Relaxed structures: MnFeRh4Al2

In MnFeRh4Al2, one Mn atom in 4 was replaced by Mg or Co. All runs used one cell of 32 atoms, in which the atoms and the lattice relaxed.

MnFeRh4Al2 (P4/mmm), spin-polarized, relaxed in r2SCAN:
{"group": "P4/mmm", "cell": {"a": 4.235, "c": 5.991}, "sites": [["Al", "1b", 0, 0, 0.5], ["Al", "1c", 0.5, 0.5, 0], ["Fe", "1d", 0.5, 0.5, 0.5], ["Mn", "1a", 0, 0, 0], ["Rh", "4i", 0, 0.5, 0.2545]]}

MnFeRh4Al2 (P4/mmm), spin-polarized, relaxed in r2SCAN+rVV10:
{"group": "P4/mmm", "cell": {"a": 4.223, "c": 5.974}, "sites": [["Al", "1b", 0, 0, 0.5], ["Al", "1c", 0.5, 0.5, 0], ["Fe", "1d", 0.5, 0.5, 0.5], ["Mn", "1a", 0, 0, 0], ["Rh", "4i", 0, 0.5, 0.2544]]}

Mg substituting for Mn in MnFeRh4Al2 (P4/mmm), 1 in 4, spin-polarized, relaxed in r2SCAN:
{"group": "I4/mmm", "cell": {"a": 8.474, "c": 11.989}, "sites": [["Al", "4d", 0, 0.5, 0.25], ["Al", "4e", 0, 0, 0.2502], ["Al", "8h", 0.2496, 0.2496, 0.5], ["Fe", "8f", 0.25, 0.25, 0.25], ["Mg", "2a", 0, 0, 0], ["Mn", "2b", 0, 0, 0.5], ["Mn", "4c", 0, 0.5, 0], ["Rh", "16n", 0, 0.2498, 0.373], ["Rh", "16n", 0, 0.2514, 0.1279]]}

Mg substituting for Mn in MnFeRh4Al2 (P4/mmm), 1 in 4, spin-polarized, relaxed in PBEsol:
{"group": "I4/mmm", "cell": {"a": 8.429, "c": 11.921}, "sites": [["Al", "4d", 0, 0.5, 0.25], ["Al", "4e", 0, 0, 0.2503], ["Al", "8h", 0.2496, 0.2496, 0.5], ["Fe", "8f", 0.25, 0.25, 0.25], ["Mg", "2a", 0, 0, 0], ["Mn", "2b", 0, 0, 0.5], ["Mn", "4c", 0, 0.5, 0], ["Rh", "16n", 0, 0.2496, 0.3737], ["Rh", "16n", 0, 0.2524, 0.1279]]}

Mg substituting for Mn in MnFeRh4Al2 (P4/mmm), 1 in 4, spin-polarized, relaxed in r2SCAN+rVV10:
{"group": "I4/mmm", "cell": {"a": 8.45, "c": 11.954}, "sites": [["Al", "4d", 0, 0.5, 0.25], ["Al", "4e", 0, 0, 0.2502], ["Al", "8h", 0.2496, 0.2496, 0.5], ["Fe", "8f", 0.25, 0.25, 0.25], ["Mg", "2a", 0, 0, 0], ["Mn", "2b", 0, 0, 0.5], ["Mn", "4c", 0, 0.5, 0], ["Rh", "16n", 0, 0.2498, 0.373], ["Rh", "16n", 0, 0.2514, 0.1278]]}

Co substituting for Mn in MnFeRh4Al2 (P4/mmm), 1 in 4, spin-polarized, relaxed in r2SCAN:
{"group": "I4/mmm", "cell": {"a": 8.455, "c": 11.959}, "sites": [["Al", "4d", 0, 0.5, 0.25], ["Al", "4e", 0, 0, 0.2489], ["Al", "8h", 0.2488, 0.2488, 0], ["Co", "2a", 0, 0, 0], ["Fe", "8f", 0.25, 0.25, 0.25], ["Mn", "2b", 0, 0, 0.5], ["Mn", "4c", 0, 0.5, 0], ["Rh", "16n", 0, 0.2488, 0.1266], ["Rh", "16n", 0, 0.2499, 0.3729]]}

Co substituting for Mn in MnFeRh4Al2 (P4/mmm), 1 in 4, spin-polarized, relaxed in PBEsol:
{"group": "I4/mmm", "cell": {"a": 8.409, "c": 11.886}, "sites": [["Al", "4d", 0, 0.5, 0.25], ["Al", "4e", 0, 0, 0.2492], ["Al", "8h", 0.2492, 0.2492, 0], ["Co", "2a", 0, 0, 0], ["Fe", "8f", 0.25, 0.25, 0.25], ["Mn", "2b", 0, 0, 0.5], ["Mn", "4c", 0, 0.5, 0], ["Rh", "16n", 0, 0.2485, 0.1259], ["Rh", "16n", 0, 0.2499, 0.3734]]}

Co substituting for Mn in MnFeRh4Al2 (P4/mmm), 1 in 4, spin-polarized, relaxed in r2SCAN+rVV10:
{"group": "I4/mmm", "cell": {"a": 8.431, "c": 11.924}, "sites": [["Al", "4d", 0, 0.5, 0.25], ["Al", "4e", 0, 0, 0.2489], ["Al", "8h", 0.2488, 0.2488, 0], ["Co", "2a", 0, 0, 0], ["Fe", "8f", 0.25, 0.25, 0.25], ["Mn", "2b", 0, 0, 0.5], ["Mn", "4c", 0, 0.5, 0], ["Rh", "16n", 0, 0.2489, 0.1265], ["Rh", "16n", 0, 0.2499, 0.3729]]}
